Relaxed structures: Mg15PTe16

A second P atom was put on Mg sites at different distances from the first, in P-doped MgTe. All runs used one cell of 32 atoms, in which the atoms and the lattice relaxed.

Mg15PTe16 (R3m), spin-polarized, relaxed in HSE06 (our DFT code):
{"group": "R3m", "cell": {"a": 18.244, "c": 11.263}, "sites": [["Mg", "9b", 0.081, 0.162, 0.6641], ["Mg", "9b", 0.1666, 0.0833, 0.3347], ["Mg", "9b", 0.1669, 0.3338, 0.332], ["Mg", "18c", 0.0015, 0.2516, 0.9942], ["P", "3a", 0, 0, 0.0454], ["Te", "3a", 0, 0, 0.7531], ["Te", "9b", 0.0005, 0.5002, 0.7495], ["Te", "9b", 0.0837, 0.1673, 0.4148], ["Te", "9b", 0.1693, 0.0846, 0.0852], ["Te", "18c", 0.0011, 0.2503, 0.7463]]}

Mg15PTe16 (R3m), spin-polarized, relaxed in PBEsol (our DFT code):
{"group": "R3m", "cell": {"a": 18.182, "c": 11.177}, "sites": [["Mg", "9b", 0.0002, 0.5001, 0.9993], ["Mg", "9b", 0.0802, 0.1604, 0.6659], ["Mg", "9b", 0.1664, 0.0832, 0.3332], ["Mg", "18c", 0.0017, 0.2519, 0.9932], ["P", "3a", 0, 0, 0.0492], ["Te", "3a", 0, 0, 0.7655], ["Te", "9b", 0.0004, 0.5002, 0.7492], ["Te", "9b", 0.0832, 0.1665, 0.4157], ["Te", "9b", 0.1702, 0.0851, 0.083], ["Te", "18c", 0.0012, 0.2501, 0.7448]]}

Mg15PTe16 (R3m), spin-polarized, relaxed in r2SCAN (our DFT code):
{"group": "R3m", "cell": {"a": 18.263, "c": 11.253}, "sites": [["Mg", "9b", 0.081, 0.1619, 0.6646], ["Mg", "9b", 0.1666, 0.0833, 0.3345], ["Mg", "9b", 0.1668, 0.3335, 0.3321], ["Mg", "18c", 0.0016, 0.2518, 0.9939], ["P", "3a", 0, 0, 0.0477], ["Te", "3a", 0, 0, 0.7548], ["Te", "9b", 0.0005, 0.5002, 0.7493], ["Te", "9b", 0.0835, 0.1671, 0.4149], ["Te", "9b", 0.1706, 0.0853, 0.0848], ["Te", "18c", 0.0009, 0.2502, 0.7459]]}

Mg15PTe16 (R3m), spin-polarized, relaxed in LDA (VASP):
{"group": "R3m", "cell": {"a": 18.03, "c": 11.069}, "sites": [["Mg", "9b", 0.0004, 0.5002, 0.9995], ["Mg", "9b", 0.0802, 0.1604, 0.6663], ["Mg", "9b", 0.1665, 0.0832, 0.3331], ["Mg", "18c", 0.0017, 0.2521, 0.9931], ["P", "3a", 0, 0, 0.0496], ["Te", "3a", 0, 0, 0.767], ["Te", "9b", 0.0004, 0.5002, 0.7492], ["Te", "9b", 0.0831, 0.1663, 0.4158], ["Te", "9b", 0.1711, 0.0855, 0.0827], ["Te", "18c", 0.0011, 0.25, 0.7445]]}

Mg7PTe8 (Fmm2), close pair, relaxed in HSE06 (our DFT code):
{"group": "Fmm2", "cell": {"a": 17.997, "b": 18.011, "c": 13.228}, "sites": [["Mg", "8c", 0, 0.132, 0.3801], ["Mg", "8d", 0.1271, 0, 0.6095], ["Mg", "8d", 0.1346, 0, 0.1434], ["Mg", "16e", 0.1165, 0.2494, 0.6226], ["Mg", "16e", 0.2447, 0.1286, 0.8787], ["P", "8c", 0, 0.0676, 0.8516], ["Te", "4a", 0, 0, 0.0329], ["Te", "4a", 0, 0, 0.4915], ["Te", "8b", 0.25, 0.25, 0.0094], ["Te", "8c", 0, 0.2394, 0.9915], ["Te", "8d", 0.2442, 0, 0.9959], ["Te", "16e", 0.1218, 0.1175, 0.7452], ["Te", "16e", 0.1283, 0.1297, 0.2566]]}

Mg7PTe8 (Fmm2), close pair, relaxed in PBEsol (our DFT code):
{"group": "Fmm2", "cell": {"a": 17.893, "b": 17.902, "c": 13.131}, "sites": [["Mg", "8c", 0, 0.1328, 0.3812], ["Mg", "8d", 0.1278, 0, 0.6099], ["Mg", "8d", 0.1352, 0, 0.145], ["Mg", "16e", 0.1147, 0.2497, 0.1213], ["Mg", "16e", 0.2435, 0.1298, 0.8787], ["P", "8c", 0, 0.0689, 0.8532], ["Te", "4a", 0, 0, 0.0352], ["Te", "4a", 0, 0, 0.492], ["Te", "8b", 0.25, 0.25, 0.0119], ["Te", "8c", 0, 0.234, 0.9855], ["Te", "8d", 0.2434, 0, 0.9947], ["Te", "16e", 0.1207, 0.1191, 0.7447], ["Te", "16e", 0.1285, 0.1303, 0.2577]]}

Mg7PTe8 (Fmm2), close pair, relaxed in r2SCAN (our DFT code):
{"group": "Fmm2", "cell": {"a": 18.058, "b": 18.062, "c": 13.192}, "sites": [["Mg", "8c", 0, 0.1274, 0.8604], ["Mg", "8c", 0, 0.1352, 0.3924], ["Mg", "8d", 0.1315, 0, 0.6301], ["Mg", "16e", 0.1286, 0.2456, 0.128], ["Mg", "16e", 0.2498, 0.1168, 0.8718], ["P", "8d", 0.0677, 0, 0.1011], ["Te", "4a", 0, 0, 0.2819], ["Te", "4a", 0, 0, 0.7426], ["Te", "8b", 0.25, 0.25, 0.2587], ["Te", "8c", 0, 0.2446, 0.245], ["Te", "8d", 0.2396, 0, 0.2408], ["Te", "16e", 0.1187, 0.1235, 0.9943], ["Te", "16e", 0.1292, 0.1276, 0.5058]]}

Mg7PTe8 (Fmm2), close pair, relaxed in LDA (VASP):
{"group": "Fmm2", "cell": {"a": 17.733, "b": 17.737, "c": 13.015}, "sites": [["Mg", "8c", 0, 0.133, 0.6184], ["Mg", "8d", 0.128, 0, 0.3898], ["Mg", "8d", 0.1352, 0, 0.8539], ["Mg", "16e", 0.1145, 0.2491, 0.8784], ["Mg", "16e", 0.2429, 0.13, 0.1207], ["P", "8c", 0, 0.0695, 0.1455], ["Te", "4a", 0, 0, 0.5076], ["Te", "4a", 0, 0, 0.962], ["Te", "8b", 0.25, 0.25, 0.487], ["Te", "8c", 0, 0.2331, 0.0151], ["Te", "8d", 0.243, 0, 0.0049], ["Te", "16e", 0.1207, 0.1196, 0.2555], ["Te", "16e", 0.1288, 0.1304, 0.7412]]}

Mg7PTe8 (Cm), far pair, relaxed in HSE06 (our DFT code):
{"group": "Cm", "cell": {"a": 12.738, "b": 18.203, "c": 10.925, "beta": 122.4}, "sites": [["Mg", "2a", 0.2448, 0, 0.4966], ["Mg", "2a", 0.2521, 0.5, 0.4864], ["Mg", "4b", 0.0207, 0.2628, 0.0042], ["Mg", "4b", 0.1115, 0.1259, 0.7558], ["Mg", "4b", 0.1506, 0.387, 0.7632], ["Mg", "4b", 0.2568, 0.2494, 0.5092], ["Mg", "4b", 0.3783, 0.1178, 0.2651], ["Mg", "4b", 0.3943, 0.3729, 0.2584], ["P", "2a", 0.388, 0.5, 0.9199], ["P", "2a", 0.4893, 0, 0.9987], ["Te", "2a", 0.2399, 0, 0.2456], ["Te", "2a", 0.2751, 0.5, 0.2505], ["Te", "2a", 0.4781, 0.5, 0.7573], ["Te", "2a", 0.4882, 0, 0.7625], ["Te", "4b", 0.0052, 0.2602, 0.7436], ["Te", "4b", 0.1272, 0.3766, 0.4952], ["Te", "4b", 0.1296, 0.1255, 0.5136], ["Te", "4b", 0.2586, 0.2501, 0.2533], ["Te", "4b", 0.3679, 0.1158, 0.9907], ["Te", "4b", 0.3807, 0.3537, 0.9978]]}

Mg7PTe8 (Cm), far pair, relaxed in PBEsol (our DFT code):
{"group": "Cm", "cell": {"a": 12.591, "b": 18.151, "c": 10.879, "beta": 122.68}, "sites": [["Mg", "2a", 0.2444, 0, 0.4934], ["Mg", "2a", 0.2512, 0.5, 0.482], ["Mg", "4b", 0.023, 0.2653, 0.0024], ["Mg", "4b", 0.1127, 0.1278, 0.7622], ["Mg", "4b", 0.1563, 0.3931, 0.7635], ["Mg", "4b", 0.2558, 0.2483, 0.5117], ["Mg", "4b", 0.3737, 0.1161, 0.2646], ["Mg", "4b", 0.394, 0.3719, 0.2569], ["P", "2a", 0.3865, 0.5, 0.9202], ["P", "2a", 0.4927, 0, 0.0017], ["Te", "2a", 0.2239, 0, 0.2319], ["Te", "2a", 0.2652, 0.5, 0.2367], ["Te", "2a", 0.4782, 0.5, 0.7582], ["Te", "2a", 0.4881, 0, 0.7602], ["Te", "4b", 0.0082, 0.2641, 0.7421], ["Te", "4b", 0.1265, 0.3771, 0.4928], ["Te", "4b", 0.1281, 0.1238, 0.5169], ["Te", "4b", 0.2594, 0.2501, 0.2565], ["Te", "4b", 0.3698, 0.1183, 0.9977], ["Te", "4b", 0.3866, 0.3537, 0.9996]]}

Mg7PTe8 (Cm), far pair, relaxed in r2SCAN (our DFT code):
{"group": "Cm", "cell": {"a": 12.741, "b": 18.254, "c": 10.993, "beta": 122.95}, "sites": [["Mg", "2a", 0.2471, 0, 0.4967], ["Mg", "2a", 0.2506, 0.5, 0.4903], ["Mg", "4b", 0.0192, 0.2612, 0.0036], ["Mg", "4b", 0.1153, 0.1264, 0.7567], ["Mg", "4b", 0.149, 0.3857, 0.7612], ["Mg", "4b", 0.2555, 0.2487, 0.5076], ["Mg", "4b", 0.3768, 0.1177, 0.2633], ["Mg", "4b", 0.3912, 0.3729, 0.2579], ["P", "2a", 0.3889, 0.5, 0.9152], ["P", "2a", 0.4929, 0, 0.9994], ["Te", "2a", 0.2382, 0, 0.2442], ["Te", "2a", 0.269, 0.5, 0.2505], ["Te", "2a", 0.4828, 0.5, 0.7559], ["Te", "2a", 0.4923, 0, 0.7609], ["Te", "4b", 0.0049, 0.2592, 0.7446], ["Te", "4b", 0.1268, 0.3756, 0.4952], ["Te", "4b", 0.1291, 0.1245, 0.5127], ["Te", "4b", 0.2582, 0.2499, 0.2541], ["Te", "4b", 0.371, 0.1182, 0.9953], ["Te", "4b", 0.3811, 0.3555, 0.0004]]}

Mg7PTe8 (Cm), far pair, relaxed in LDA (VASP):
{"group": "Cm", "cell": {"a": 12.473, "b": 18.01, "c": 10.772, "beta": 122.73}, "sites": [["Mg", "2a", 0.2486, 0, 0.5189], ["Mg", "2a", 0.2568, 0.5, 0.5076], ["Mg", "4b", 0.1057, 0.1286, 0.7432], ["Mg", "4b", 0.1279, 0.3841, 0.7356], ["Mg", "4b", 0.2454, 0.2517, 0.4878], ["Mg", "4b", 0.3443, 0.1067, 0.2367], ["Mg", "4b", 0.3881, 0.3722, 0.2366], ["Mg", "4b", 0.4768, 0.2341, 0.9974], ["P", "2a", 0.0078, 0.5, 0.998], ["P", "2a", 0.1149, 0, 0.0786], ["Te", "2a", 0.0127, 0.5, 0.2415], ["Te", "2a", 0.0219, 0, 0.2406], ["Te", "2a", 0.2345, 0, 0.7649], ["Te", "2a", 0.2797, 0.5, 0.7712], ["Te", "4b", 0.1134, 0.1472, 0.0007], ["Te", "4b", 0.131, 0.3809, 0.0014], ["Te", "4b", 0.2407, 0.2498, 0.7426], ["Te", "4b", 0.3722, 0.3764, 0.482], ["Te", "4b", 0.3742, 0.1225, 0.5079], ["Te", "4b", 0.4923, 0.2354, 0.2585]]}
